Relaxed structures: CClN

In CClN at 1.5 GPa, every Cl atom was replaced by F, Br or I. Each began in the structure of CClN, and the atoms and the lattice relaxed at 1.5 GPa within its symmetry.

CClN (Pmmn), at 1.5 GPa, relaxed in optB88-vdW (VASP):
{"group": "Pmmn", "origin": 2, "cell": {"a": 3.55, "b": 5.231, "c": 5.562}, "sites": [["C", "2a", 0.25, 0.25, 0.4351], ["Cl", "2a", 0.25, 0.25, 0.1447], ["N", "2a", 0.25, 0.25, 0.6448]]}

CClN (Pmmn), at 1.5 GPa, relaxed in PBEsol+D3(BJ) (SIESTA):
{"group": "Pmmn", "origin": 2, "cell": {"a": 3.501, "b": 5.116, "c": 5.483}, "sites": [["C", "2a", 0.25, 0.25, 0.4412], ["Cl", "2a", 0.25, 0.25, 0.1432], ["N", "2a", 0.25, 0.25, 0.6595]]}

CFN (Pmmn), at 1.5 GPa, relaxed in HSE06+D3 (VASP):
{"group": "Pmmn", "origin": 2, "cell": {"a": 3.584, "b": 4.836, "c": 5.188}, "sites": [["C", "2a", 0.25, 0.25, 0.4199], ["F", "2a", 0.25, 0.25, 0.1782], ["N", "2a", 0.25, 0.25, 0.6423]]}

CFN (Pmmn), at 1.5 GPa, relaxed in rVV10 (Quantum ESPRESSO):
{"group": "Pmmn", "origin": 2, "cell": {"a": 3.489, "b": 4.749, "c": 5.154}, "sites": [["C", "2a", 0.25, 0.25, 0.4204], ["F", "2a", 0.25, 0.25, 0.175], ["N", "2a", 0.25, 0.25, 0.6471]]}

CFN (Pmmn), at 1.5 GPa, relaxed in r2SCAN+D3(BJ) (our DFT code):
{"group": "Pmmn", "origin": 2, "cell": {"a": 3.512, "b": 4.725, "c": 5.181}, "sites": [["C", "2a", 0.25, 0.25, 0.4258], ["F", "2a", 0.25, 0.25, 0.1853], ["N", "2a", 0.25, 0.25, 0.6489]]}

CFN (Pmmn), at 1.5 GPa, relaxed in PBEsol+D3(BJ) (SIESTA):
{"group": "Pmmn", "origin": 2, "cell": {"a": 3.466, "b": 4.556, "c": 5.059}, "sites": [["C", "2a", 0.25, 0.25, 0.4346], ["F", "2a", 0.25, 0.25, 0.1831], ["N", "2a", 0.25, 0.25, 0.6713]]}

CBrN (Pmmn), at 1.5 GPa, relaxed in HSE06+D3 (VASP):
{"group": "Pmmn", "origin": 2, "cell": {"a": 3.817, "b": 5.649, "c": 5.67}, "sites": [["Br", "2a", 0.25, 0.25, 0.1421], ["C", "2a", 0.25, 0.25, 0.4547], ["N", "2a", 0.25, 0.25, 0.6586]]}

CBrN (Pmmn), at 1.5 GPa, relaxed in rVV10 (Quantum ESPRESSO):
{"group": "Pmmn", "origin": 2, "cell": {"a": 3.736, "b": 5.424, "c": 5.67}, "sites": [["Br", "2a", 0.25, 0.25, 0.1399], ["C", "2a", 0.25, 0.25, 0.4581], ["N", "2a", 0.25, 0.25, 0.6643]]}

CBrN (Pmmn), at 1.5 GPa, relaxed in r2SCAN+D3(BJ) (our DFT code):
{"group": "Pmmn", "origin": 2, "cell": {"a": 3.766, "b": 5.409, "c": 5.694}, "sites": [["Br", "2a", 0.25, 0.25, 0.1442], ["C", "2a", 0.25, 0.25, 0.4556], ["N", "2a", 0.25, 0.25, 0.659]]}

CBrN (Pmmn), at 1.5 GPa, relaxed in PBEsol+D3(BJ) (SIESTA):
{"group": "Pmmn", "origin": 2, "cell": {"a": 3.659, "b": 5.294, "c": 5.583}, "sites": [["Br", "2a", 0.25, 0.25, 0.1386], ["C", "2a", 0.25, 0.25, 0.4606], ["N", "2a", 0.25, 0.25, 0.6749]]}

CIN (Pmmn), at 1.5 GPa, relaxed in HSE06+D3 (VASP):
{"group": "Pmmn", "origin": 2, "cell": {"a": 4.115, "b": 5.989, "c": 5.83}, "sites": [["C", "2a", 0.25, 0.25, 0.4884], ["I", "2a", 0.25, 0.25, 0.1463], ["N", "2a", 0.25, 0.25, 0.6869]]}

CIN (Pmmn), at 1.5 GPa, relaxed in rVV10 (Quantum ESPRESSO):
{"group": "Pmmn", "origin": 2, "cell": {"a": 4.054, "b": 5.748, "c": 5.874}, "sites": [["C", "2a", 0.25, 0.25, 0.4932], ["I", "2a", 0.25, 0.25, 0.1474], ["N", "2a", 0.25, 0.25, 0.6924]]}

CIN (Pmmn), at 1.5 GPa, relaxed in r2SCAN+D3(BJ) (our DFT code):
{"group": "Pmmn", "origin": 2, "cell": {"a": 4.096, "b": 5.736, "c": 5.885}, "sites": [["C", "2a", 0.25, 0.25, 0.4891], ["I", "2a", 0.25, 0.25, 0.1501], ["N", "2a", 0.25, 0.25, 0.686]]}

CIN (Pmmn), at 1.5 GPa, relaxed in optB88-vdW (VASP):
{"group": "Pmmn", "origin": 2, "cell": {"a": 4.05, "b": 5.787, "c": 5.857}, "sites": [["C", "2a", 0.25, 0.25, 0.4931], ["I", "2a", 0.25, 0.25, 0.1479], ["N", "2a", 0.25, 0.25, 0.6924]]}

CIN (Pmmn), at 1.5 GPa, relaxed in PBEsol+D3(BJ) (SIESTA):
{"group": "Pmmn", "origin": 2, "cell": {"a": 3.953, "b": 5.604, "c": 5.764}, "sites": [["C", "2a", 0.25, 0.25, 0.4926], ["I", "2a", 0.25, 0.25, 0.1418], ["N", "2a", 0.25, 0.25, 0.7002]]}
